Relaxed structures: Co2PtSi2

The outermost plane of Co on both faces of a (100) film of Co2PtSi2 was replaced by Ni, Ru or Ir. The film has 20 atoms in its cell. They relaxed, at the in-plane lattice that an earlier step gave it.

A (100) film of Co2PtSi2, about 13 Å thick (on the ordered crystal's own axes), relaxed in PBEsol:
20
Lattice="6.5988 0 0 0 2.6597 0 0 0 24.8781" pbc="T T F"
Si 0.912 1.33 6.55
Co 5.612 0 6.659
Pt 3.179 1.33 7.458
Co 0.951 0 8.504
Si 5.6 1.33 8.477
Co 4.28 0 9.847
Si 2.368 1.33 9.777
Pt 0.041 1.33 10.813
Co 2.411 0 11.712
Si 4.339 1.33 11.783
Si 1.04 1.33 13.096
Co 5.711 0 13.166
Pt 3.34 1.33 14.065
Co 0.981 0 15.031
Si 5.668 1.33 15.101
Co 4.251 0 16.374
Si 2.301 1.33 16.401
Pt 6.479 1.33 17.42
Co 2.312 0 18.219
Si 4.211 1.33 18.329

A (100) film of Co2PtSi2, about 13 Å thick (on the ordered crystal's own axes), relaxed in r2SCAN:
20
Lattice="6.5988 0 0 0 2.6597 0 0 0 24.8781" pbc="T T F"
Si 0.924 1.33 6.539
Co 5.641 0 6.633
Pt 3.177 1.33 7.444
Co 0.94 0 8.491
Si 5.6 1.33 8.46
Co 4.276 0 9.837
Si 2.363 1.33 9.771
Pt 0.034 1.33 10.814
Co 2.408 0 11.706
Si 4.332 1.33 11.777
Si 1.032 1.33 13.101
Co 5.707 0 13.173
Pt 3.333 1.33 14.064
Co 0.977 0 15.041
Si 5.663 1.33 15.107
Co 4.24 0 16.387
Si 2.3 1.33 16.419
Pt 6.476 1.33 17.434
Co 2.342 0 18.246
Si 4.223 1.33 18.339

A (100) film of Co2PtSi2, about 13 Å thick (on the ordered crystal's own axes), with Ni for the outermost Co, relaxed in PBEsol:
20
Lattice="6.5988 0 0 0 2.6597 0 0 0 24.7801" pbc="T T F"
Ni 5.641 0 6.541
Si 0.971 1.33 6.466
Pt 3.201 1.33 7.474
Co 0.928 0 8.439
Si 5.585 1.33 8.403
Si 2.345 1.33 9.745
Co 4.275 0 9.799
Pt 0.028 1.33 10.765
Co 2.397 0 11.666
Si 4.324 1.33 11.732
Si 1.025 1.33 13.048
Co 5.697 0 13.115
Pt 3.327 1.33 14.015
Co 0.976 0 14.981
Si 5.644 1.33 15.035
Co 4.227 0 16.341
Si 2.286 1.33 16.377
Pt 6.5 1.33 17.307
Ni 2.341 0 18.24
Si 4.27 1.33 18.314

A (100) film of Co2PtSi2, about 13 Å thick (on the ordered crystal's own axes), with Ni for the outermost Co, relaxed in r2SCAN:
20
Lattice="6.5988 0 0 0 2.6597 0 0 0 24.7801" pbc="T T F"
Ni 5.653 0 6.519
Si 0.968 1.33 6.456
Pt 3.195 1.33 7.459
Co 0.924 0 8.428
Si 5.586 1.33 8.386
Si 2.347 1.33 9.739
Co 4.275 0 9.791
Pt 0.027 1.33 10.765
Co 2.399 0 11.659
Si 4.322 1.33 11.728
Co 5.698 0 13.121
Si 1.022 1.33 13.052
Pt 3.326 1.33 14.015
Co 0.975 0 14.989
Si 5.646 1.33 15.041
Co 4.223 0 16.352
Si 2.287 1.33 16.394
Pt 6.494 1.33 17.321
Ni 2.353 0 18.261
Si 4.268 1.33 18.325

A (100) film of Co2PtSi2, about 13 Å thick (on the ordered crystal's own axes), with Ru for the outermost Co, relaxed in PBEsol:
20
Lattice="6.5988 0 0 0 2.6597 0 0 0 24.7801" pbc="T T F"
Si 0.974 1.33 6.439
Ru 5.547 0 6.525
Pt 3.178 1.33 7.357
Co 0.975 0 8.406
Si 5.619 1.33 8.465
Si 2.356 1.33 9.722
Co 4.264 0 9.804
Pt 0.045 1.33 10.748
Co 2.404 0 11.668
Si 4.332 1.33 11.734
Si 1.033 1.33 13.046
Co 5.703 0 13.112
Pt 3.344 1.33 14.032
Co 0.965 0 14.976
Si 5.656 1.33 15.058
Si 2.32 1.33 16.315
Co 4.275 0 16.374
Pt 6.478 1.33 17.423
Ru 2.248 0 18.255
Si 4.273 1.33 18.341

A (100) film of Co2PtSi2, about 13 Å thick (on the ordered crystal's own axes), with Ru for the outermost Co, relaxed in r2SCAN:
20
Lattice="6.5988 0 0 0 2.6597 0 0 0 24.7801" pbc="T T F"
Si 0.98 1.33 6.436
Ru 5.576 0 6.489
Pt 3.177 1.33 7.348
Co 0.967 0 8.398
Si 5.618 1.33 8.441
Si 2.353 1.33 9.72
Co 4.262 0 9.794
Pt 0.037 1.33 10.744
Co 2.4 0 11.665
Si 4.324 1.33 11.729
Co 5.699 0 13.115
Si 1.024 1.33 13.051
Pt 3.337 1.33 14.036
Co 0.962 0 14.986
Si 5.653 1.33 15.06
Si 2.319 1.33 16.339
Co 4.266 0 16.382
Pt 6.476 1.33 17.433
Ru 2.277 0 18.291
Si 4.28 1.33 18.344

A (100) film of Co2PtSi2, about 13 Å thick (on the ordered crystal's own axes), with Ir for the outermost Co, relaxed in PBEsol:
20
Lattice="6.5988 0 0 0 2.6597 0 0 0 24.7801" pbc="T T F"
Si 1.002 1.33 6.399
Ir 5.597 0 6.48
Pt 3.162 1.33 7.386
Co 0.963 0 8.415
Si 5.605 1.33 8.464
Si 2.343 1.33 9.728
Co 4.257 0 9.792
Pt 0.038 1.33 10.76
Co 2.4 0 11.666
Si 4.326 1.33 11.729
Co 5.7 0 13.114
Si 1.027 1.33 13.051
Pt 3.337 1.33 14.02
Co 0.957 0 14.988
Si 5.643 1.33 15.052
Si 2.306 1.33 16.316
Co 4.263 0 16.365
Pt 6.462 1.33 17.394
Ir 2.298 0 18.3
Si 4.302 1.33 18.381

A (100) film of Co2PtSi2, about 13 Å thick (on the ordered crystal's own axes), with Ir for the outermost Co, relaxed in r2SCAN:
20
Lattice="6.5988 0 0 0 2.6597 0 0 0 24.7801" pbc="T T F"
Si 1.013 1.33 6.391
Ir 5.626 0 6.452
Pt 3.159 1.33 7.375
Co 0.955 0 8.406
Si 5.602 1.33 8.445
Si 2.34 1.33 9.723
Co 4.254 0 9.783
Pt 0.03 1.33 10.76
Co 2.397 0 11.66
Si 4.318 1.33 11.724
Co 5.696 0 13.12
Si 1.019 1.33 13.056
Pt 3.329 1.33 14.02
Co 0.955 0 14.998
Si 5.639 1.33 15.057
Si 2.303 1.33 16.336
Co 4.254 0 16.374
Pt 6.458 1.33 17.406
Ir 2.327 0 18.328
Si 4.312 1.33 18.389
